Relaxed structures: LuCoTeSe

Films of LuCoTeSe with (11-20) faces were cut to different thicknesses. Each has the bulk's composition, and bare surfaces. The in-plane lattice was held at the bulk's, and all atoms relaxed.

The (11-20) surface of LuCoTeSe (P3m1), 3.7 Å film, relaxed in LDA (VASP):
8
Lattice="6.2713 0 0 0 6.4702 0 0 0 14.8678" pbc="T T F"
Te 5.037 1.618 5.991
Se 1.238 4.851 6.325
Co 0.043 0.001 7.434
Lu 3.089 0 7.433
Co 0.043 3.236 7.434
Lu 3.089 3.235 7.435
Se 1.238 1.616 8.543
Te 5.037 4.854 8.876

The (11-20) surface of LuCoTeSe (P3m1), 5.6 Å film, relaxed in LDA (VASP):
12
Lattice="6.2713 0 0 0 6.4702 0 0 0 16.7356" pbc="T T F"
Te 5.067 1.191 6.365
Lu 2.911 3.237 6.51
Se 1.249 5.323 6.594
Co 0.222 3.221 6.83
Co 0.042 0.032 8.368
Lu 3.05 0.007 8.368
Se 1.33 2.031 8.368
Te 4.9 4.336 8.368
Co 0.222 3.221 9.906
Se 1.249 5.323 10.141
Lu 2.911 3.237 10.226
Te 5.067 1.191 10.371

The (11-20) surface of LuCoTeSe (P3m1), 7.5 Å film, relaxed in LDA (VASP):
16
Lattice="6.2713 0 0 0 6.4702 0 0 0 18.6035" pbc="T T F"
Te 5.065 1.193 6.308
Se 1.255 5.285 6.533
Lu 2.926 3.219 6.637
Co 0.228 3.193 6.795
Lu 3.033 0.031 8.177
Co 0.073 0.04 8.312
Te 4.966 4.338 8.384
Se 1.267 2.112 8.488
Se 1.267 5.348 10.115
Te 4.966 1.103 10.219
Co 0.073 3.275 10.291
Lu 3.033 3.266 10.426
Co 0.228 6.428 11.808
Lu 2.926 6.454 11.966
Se 1.255 2.05 12.071
Te 5.065 4.428 12.295
